Crystal record: Mn2PBr (Cm)

This crystal was modelled from Mn2PCl (R3m; itself made from ZnTe by substitution) by replacing Cl by Br.

How was it computed?
Structure relaxed by PBE in the program GPAW.

Computing times, on virtual CPUs of a shared Intel Xeon (Granite Rapids) server
Method | k-points | One run
PBE (GPAW) | 10×5×6 | 3.9 min on 8 CPUs
HSE06 (our DFT code) | 6×3×3 | not given
One run is the wall time to compute the 8-atom cell from scratch, at fixed geometry with those k-points, plus any analysis of its bands, orbitals and charges, which differs between methods.

The density of states is a broadened average over interpolated bands, and can be 20% or more from the value at the Fermi level itself. The formation energy's elemental references include the Br2 molecule, antiferromagnetic fcc Mn and orthorhombic P. Bulk Mn2PBr was computed with one antiparallel order, which can lower its symmetry. At its relaxed geometry under PBE, the parallel order ends about 235 meV per magnetic atom higher, and no other order was tried.

Where are the atoms?
The crystal is monoclinic (Cm). Its 8-atom cell in POSCAR format:
Mn2PBr
1.0
-1.8146 3.143 0
5.7626 3.3271 -1.4151
-0.7132 -0.4118 -6.4394
P Br Mn
2 2 4
Direct
0.5 0.0114 0.9342
0 0.5114 0.9342
0 0.2209 0.4097
0.5 0.7209 0.4097
0.5 0.3129 0.1074
0 0.2047 0.7988
0 0.8129 0.1073
0.5 0.7047 0.7988

What does the calculation predict?
Method | Formation energy (eV/atom) | Volume per atom (Å³) | Density of states within 0.4 eV of E_F (states/eV per atom)
PBE | −0.340 | 19.97 | 0.39

It has no band gap in PBE, and the states at the Fermi level are mainly Mn d.